Relaxed structures: SnSi3O8

In SnSi3O8, every Sn atom was replaced by Ti or Pb. Each began in the structure of SnSi3O8, and the atoms and the lattice relaxed within its symmetry.

SnSi3O8 (P2/m), relaxed in r2SCAN:
{"group": "P2/m", "cell": {"a": 4.301, "b": 2.804, "c": 8.745, "beta": 90.33}, "sites": [["O", "2m", 0.2718, 0, 0.3853], ["O", "2m", 0.3082, 0, 0.908], ["O", "2n", 0.1844, 0.5, 0.6777], ["O", "2n", 0.1966, 0.5, 0.1412], ["Si", "1e", 0.5, 0.5, 0], ["Si", "2m", 0.0019, 0, 0.768], ["Sn", "1h", 0.5, 0.5, 0.5]]}

TiSi3O8 (P2/m), relaxed in r2SCAN:
{"group": "P2/m", "cell": {"a": 4.285, "b": 2.728, "c": 8.649, "beta": 90.11}, "sites": [["O", "2m", 0.2833, 0, 0.3917], ["O", "2m", 0.3098, 0, 0.906], ["O", "2n", 0.1872, 0.5, 0.6698], ["O", "2n", 0.1939, 0.5, 0.1441], ["Si", "1e", 0.5, 0.5, 0], ["Si", "2m", 0.003, 0, 0.7627], ["Ti", "1h", 0.5, 0.5, 0.5]]}

PbSi3O8 (P2/m), relaxed in r2SCAN:
{"group": "P2/m", "cell": {"a": 4.319, "b": 2.826, "c": 9.008, "beta": 90.09}, "sites": [["O", "2m", 0.2514, 0, 0.38], ["O", "2m", 0.3068, 0, 0.9124], ["O", "2n", 0.1896, 0.5, 0.6908], ["O", "2n", 0.199, 0.5, 0.1384], ["Pb", "1h", 0.5, 0.5, 0.5], ["Si", "1e", 0.5, 0.5, 0], ["Si", "2m", 0.0059, 0, 0.7754]]}

PbSi3O8 (P2/m), relaxed in PBEsol:
{"group": "P2/m", "cell": {"a": 4.321, "b": 2.833, "c": 9.047, "beta": 90.07}, "sites": [["O", "2m", 0.2472, 0, 0.3814], ["O", "2m", 0.3059, 0, 0.9132], ["O", "2n", 0.1919, 0.5, 0.6923], ["O", "2n", 0.1999, 0.5, 0.139], ["Pb", "1h", 0.5, 0.5, 0.5], ["Si", "1e", 0.5, 0.5, 0], ["Si", "2m", 0.006, 0, 0.7757]]}
